Relaxed structures: TiPd2In

In TiPd2In, every In atom was replaced by Zn, Cd or Sn. Each began in the structure of TiPd2In, and the atoms and the lattice relaxed within its symmetry.

TiPd2In (P4/mmm), relaxed in optB86b-vdW (VASP):
{"group": "P4/mmm", "cell": {"a": 3.253, "c": 6.312}, "sites": [["In", "1d", 0.5, 0.5, 0.5], ["Pd", "2g", 0, 0, 0.2204], ["Ti", "1c", 0.5, 0.5, 0]]}

TiPd2In (P4/mmm), relaxed in r2SCAN+D3(BJ)-ATM (our DFT code):
{"group": "P4/mmm", "cell": {"a": 3.24, "c": 6.3}, "sites": [["In", "1d", 0.5, 0.5, 0.5], ["Pd", "2g", 0, 0, 0.2213], ["Ti", "1c", 0.5, 0.5, 0]]}

TiPd2In (P4/mmm), relaxed in vdW-DF-cx (SIESTA):
{"group": "P4/mmm", "cell": {"a": 3.234, "c": 6.338}, "sites": [["In", "1d", 0.5, 0.5, 0.5], ["Pd", "2g", 0, 0, 0.2197], ["Ti", "1c", 0.5, 0.5, 0]]}

TiPd2Zn (P4/mmm), relaxed in r2SCAN (our DFT code):
{"group": "P4/mmm", "cell": {"a": 3.234, "c": 5.681}, "sites": [["Pd", "2g", 0, 0, 0.2507], ["Ti", "1c", 0.5, 0.5, 0], ["Zn", "1d", 0.5, 0.5, 0.5]]}

TiPd2Zn (P4/mmm), relaxed in optB86b-vdW (VASP):
{"group": "P4/mmm", "cell": {"a": 3.246, "c": 5.65}, "sites": [["Pd", "2g", 0, 0, 0.2497], ["Ti", "1c", 0.5, 0.5, 0], ["Zn", "1d", 0.5, 0.5, 0.5]]}

TiPd2Zn (P4/mmm), relaxed in r2SCAN+D3(BJ)-ATM (our DFT code):
{"group": "P4/mmm", "cell": {"a": 3.224, "c": 5.669}, "sites": [["Pd", "2g", 0, 0, 0.2511], ["Ti", "1c", 0.5, 0.5, 0], ["Zn", "1d", 0.5, 0.5, 0.5]]}

TiPd2Zn (P4/mmm), relaxed in vdW-DF-cx (SIESTA):
{"group": "P4/mmm", "cell": {"a": 3.222, "c": 5.651}, "sites": [["Pd", "2g", 0, 0, 0.2502], ["Ti", "1c", 0.5, 0.5, 0], ["Zn", "1d", 0.5, 0.5, 0.5]]}

TiPd2Cd (P4/mmm), relaxed in r2SCAN (our DFT code):
{"group": "P4/mmm", "cell": {"a": 3.155, "c": 6.624}, "sites": [["Cd", "1d", 0.5, 0.5, 0.5], ["Pd", "2g", 0, 0, 0.2208], ["Ti", "1c", 0.5, 0.5, 0]]}

TiPd2Cd (P4/mmm), relaxed in optB86b-vdW (VASP):
{"group": "P4/mmm", "cell": {"a": 3.149, "c": 6.645}, "sites": [["Cd", "1d", 0.5, 0.5, 0.5], ["Pd", "2g", 0, 0, 0.22], ["Ti", "1c", 0.5, 0.5, 0]]}

TiPd2Cd (P4/mmm), relaxed in r2SCAN+D3(BJ)-ATM (our DFT code):
{"group": "P4/mmm", "cell": {"a": 3.144, "c": 6.597}, "sites": [["Cd", "1d", 0.5, 0.5, 0.5], ["Pd", "2g", 0, 0, 0.2217], ["Ti", "1c", 0.5, 0.5, 0]]}

TiPd2Cd (P4/mmm), relaxed in vdW-DF-cx (SIESTA):
{"group": "P4/mmm", "cell": {"a": 3.143, "c": 6.549}, "sites": [["Cd", "1d", 0.5, 0.5, 0.5], ["Pd", "2g", 0, 0, 0.2221], ["Ti", "1c", 0.5, 0.5, 0]]}

TiPd2Sn (P4/mmm), unstable to distortion according to a learned potential, relaxed in PBEsol (our DFT code):
{"group": "P4/mmm", "cell": {"a": 3.347, "c": 5.946}, "sites": [["Pd", "2g", 0, 0, 0.2242], ["Sn", "1d", 0.5, 0.5, 0.5], ["Ti", "1c", 0.5, 0.5, 0]]}

TiPd2Sn (P4/mmm), unstable to distortion according to a learned potential, relaxed in optB86b-vdW (VASP):
{"group": "P4/mmm", "cell": {"a": 3.366, "c": 6.003}, "sites": [["Pd", "2g", 0, 0, 0.2231], ["Sn", "1d", 0.5, 0.5, 0.5], ["Ti", "1c", 0.5, 0.5, 0]]}

TiPd2Sn (P4/mmm), unstable to distortion according to a learned potential, relaxed in r2SCAN+D3(BJ)-ATM (our DFT code):
{"group": "P4/mmm", "cell": {"a": 3.356, "c": 5.976}, "sites": [["Pd", "2g", 0, 0, 0.224], ["Sn", "1d", 0.5, 0.5, 0.5], ["Ti", "1c", 0.5, 0.5, 0]]}

TiPd2Sn (P4/mmm), unstable to distortion according to a learned potential, relaxed in vdW-DF-cx (SIESTA):
{"group": "P4/mmm", "cell": {"a": 3.343, "c": 6.055}, "sites": [["Pd", "2g", 0, 0, 0.2209], ["Sn", "1d", 0.5, 0.5, 0.5], ["Ti", "1c", 0.5, 0.5, 0]]}

TiPd2Cd (P4/mmm), held on the lattice of TiPd2In, relaxed in r2SCAN (our DFT code):
{"group": "P4/mmm", "cell": {"a": 3.251, "c": 6.321}, "sites": [["Cd", "1d", 0.5, 0.5, 0.5], ["Pd", "2g", 0, 0, 0.2251], ["Ti", "1c", 0.5, 0.5, 0]]}

TiPd2Cd (P4/mmm), held on the lattice of TiPd2In, relaxed in PBEsol (our DFT code):
{"group": "P4/mmm", "cell": {"a": 3.234, "c": 6.256}, "sites": [["Cd", "1d", 0.5, 0.5, 0.5], ["Pd", "2g", 0, 0, 0.2251], ["Ti", "1c", 0.5, 0.5, 0]]}

TiPd2Cd (P4/mmm), held on the lattice of TiPd2In, relaxed in optB86b-vdW (VASP):
{"group": "P4/mmm", "cell": {"a": 3.253, "c": 6.312}, "sites": [["Cd", "1d", 0.5, 0.5, 0.5], ["Pd", "2g", 0, 0, 0.224], ["Ti", "1c", 0.5, 0.5, 0]]}

TiPd2Cd (P4/mmm), held on the lattice of TiPd2In, relaxed in r2SCAN+D3(BJ)-ATM (our DFT code):
{"group": "P4/mmm", "cell": {"a": 3.24, "c": 6.301}, "sites": [["Cd", "1d", 0.5, 0.5, 0.5], ["Pd", "2g", 0, 0, 0.2256], ["Ti", "1c", 0.5, 0.5, 0]]}

TiPd2Cd (P4/mmm), held on the lattice of TiPd2In, relaxed in vdW-DF-cx (SIESTA):
{"group": "P4/mmm", "cell": {"a": 3.234, "c": 6.338}, "sites": [["Cd", "1d", 0.5, 0.5, 0.5], ["Pd", "2g", 0, 0, 0.223], ["Ti", "1c", 0.5, 0.5, 0]]}
